Crystal record: ThNi2Ge2 (P4/nmm)

ThNi2Ge2 was built from ThPt2Ge2 (P4/nmm) by replacing Pt by Ni.

Method
The DFT code relaxed the cell in r2SCAN, with the DFT code's soft PAW datasets, plane waves to 500 eV, Gaussian smearing of 0.1 eV. A copy was also relaxed with PBEsol and the machine-learned potential SevenNet-0.

Computing times, on virtual CPUs of a shared Intel Xeon (Granite Rapids) server
Method | k-points | One run
r2SCAN | 7×7×3 | 73 s on 1 CPU
PBEsol | 7×7×3 | 58 s on 1 CPU
SevenNet-0 | n/a | under 1 s on 1 CPU
One run is the wall time to compute the 10-atom cell from scratch, at fixed geometry with those k-points, plus any analysis of its bands, orbitals and charges, which differs between methods.

The properties listed below are for a state with no moment on Ni. The density of states is a broadened average over interpolated bands, and can be 20% or more from the value at the Fermi level itself.

Structure
{"space_group": "P4/nmm (No. 129, origin choice 1)", "abc_angstrom": [4.167, 4.167, 9.55], "angles": [90, 90, 90], "sites": [["Ge", "2b", 0, 0, 0.5], ["Ge", "2c", 0.5, 0, 0.1275], ["Ni", "2a", 0, 0, 0], ["Ni", "2c", 0.5, 0, 0.3784], ["Th", "2c", 0, 0.5, 0.2437]]}

Stability
At 0 K, SevenNet-0 finds a vibration that is very soft or unstable.

Properties
Method | Formation energy (eV/atom) | Volume per atom (Å³) | Density of states at E_F (states/eV per atom)
r2SCAN | −0.742 | 16.58 | 0.45
PBEsol | −0.788 | 16.24 | 0.48
SevenNet-0 | −0.741 | 16.92 | n/a

It has no band gap in r2SCAN, and the states at the Fermi level are mainly Ni d and Ge p.